Crystal record: DyV3B4O12 (R32)

The starting structure is that of NdAl3B4O12 (R32), with Nd replaced by Dy, and Al replaced by V.

Method
VASP relaxed the atoms and the lattice in PBE+U, with PBE PAW potentials (B, O, V_pv, Dy_3), a 520 eV cutoff, Gaussian smearing of 0.05 eV, U = 3.25 eV on V d and 4×4×4 k-points along the computed cell's own vectors. r2SCAN was run once at that geometry, with no U, from the same starting spins. The spins are collinear and spin–orbit coupling is left out, so no moment has an orbital part. An atom's moment is the part within a sphere round it, so the atoms' moments needn't add up to the cell's. In a test, such moments on V to Ni lay typically 0.2 to 0.4 μB from measured ordered moments. In a test, a search of spin orders like the one below ended with antiparallel spins for three in four known antiferromagnets, and with parallel ones for seven in eight ferromagnets.

Computing times, on virtual CPUs of a shared Intel Xeon server
Method | k-points | Work | Runs | Total CPU time
PBE+U (VASP) | 4×4×4 | 1 cell of 20 atoms, relaxed | 5 | 86 min
r2SCAN (VASP) | 4×4×4 | 1 cell of 20 atoms, fixed geometry | 1 | 63 min
A total includes any relaxation, mostly from another method's geometry, and further runs for band edges, spin states, other properties or references, whose cells and meshes can differ.

The 4f electrons of Dy are frozen in the core, as in Dy³⁺, so no computed moment includes theirs. By Hund's rules the free ion has 10 μB, from spin and orbit together, and a crystal's field can lower that. The PBE+U formation energy is against the pure elements, each relaxed by the same method but with no U on V. It includes the fitted corrections of Wang et al. (2021) that the Materials Project uses: −0.687 eV for each O and −1.700 eV for each V. In a test on known compounds, such values lay typically 0.05 eV per atom from measured enthalpies, and over 0.18 in one case of ten. It doesn't show whether the crystal is stable against other compounds.

Results
Property | Method and value
Net spin moment of the 20-atom cell, without the 4f electrons of Dy | PBE+U gives 2.00 μB, r2SCAN gives 2.00 μB
Formation energy | PBE+U gives −2.911 eV/atom
Volume | PBE+U gives 10.39 Å³ per atom

In PBE+U the state given has antiparallel spins that don't cancel, and a gap at the computed k-points. Its spins started with sizes of 3 μB on V. The crystal was first relaxed from a start with parallel spins, and one other pattern of signs was then tried at that geometry. That lay 1 meV per atom of V below the first state, so it was relaxed in its turn and is the one given. The first had parallel spins, with a net moment of 6.00 μB for this cell. So small a difference leaves the true order open. The relaxation kept the symmetry of the atoms and their starting spins. Any distortions of under 0.02 Å were then averaged out.

Structure
The crystal is trigonal (R32). Its 20-atom cell in JSON:
{"lattice_angstrom": [[4.8302, 2.7887, 2.5701], [-4.8302, 2.7887, 2.5701], [0.0, -5.5775, 2.5701]], "species": ["B", "B", "B", "B", "O", "O", "O", "O", "O", "O", "O", "O", "O", "O", "O", "O", "V", "V", "V", "Dy"], "fractional": [[0.0517, 0.9483, 0.5], [0.5, 0.0517, 0.9483], [0.9483, 0.5, 0.0517], [0.5, 0.5, 0.5], [0.2019, 0.9696, 0.3652], [0.7981, 0.6348, 0.0304], [0.6348, 0.0304, 0.7981], [0.0304, 0.7981, 0.6348], [0.3568, 0.5, 0.6432], [0.5, 0.6432, 0.3568], [0.6432, 0.3568, 0.5], [0.0918, 0.5, 0.9082], [0.5, 0.9082, 0.0918], [0.9082, 0.0918, 0.5], [0.9696, 0.3652, 0.2019], [0.3652, 0.2019, 0.9696], [0.4495, 0.5505, 0.0], [0.0, 0.4495, 0.5505], [0.5505, 0.0, 0.4495], [0.0, 0.0, 0.0]]}

Spin moments in μB, without the 4f electrons of Dy, in the same order of atoms:
PBE+U: 0.00 0.00 0.01 0.00 0.01 0.00 0.01 −0.01 −0.01 0.00 0.00 −0.01 0.00 0.00 0.00 −0.01 1.90 1.90 −1.89 0.01
r2SCAN: 0.00 0.00 0.02 0.01 0.00 −0.01 0.00 0.00 −0.06 −0.01 −0.01 −0.02 0.00 0.00 −0.01 0.00 1.89 1.89 −1.84 0.01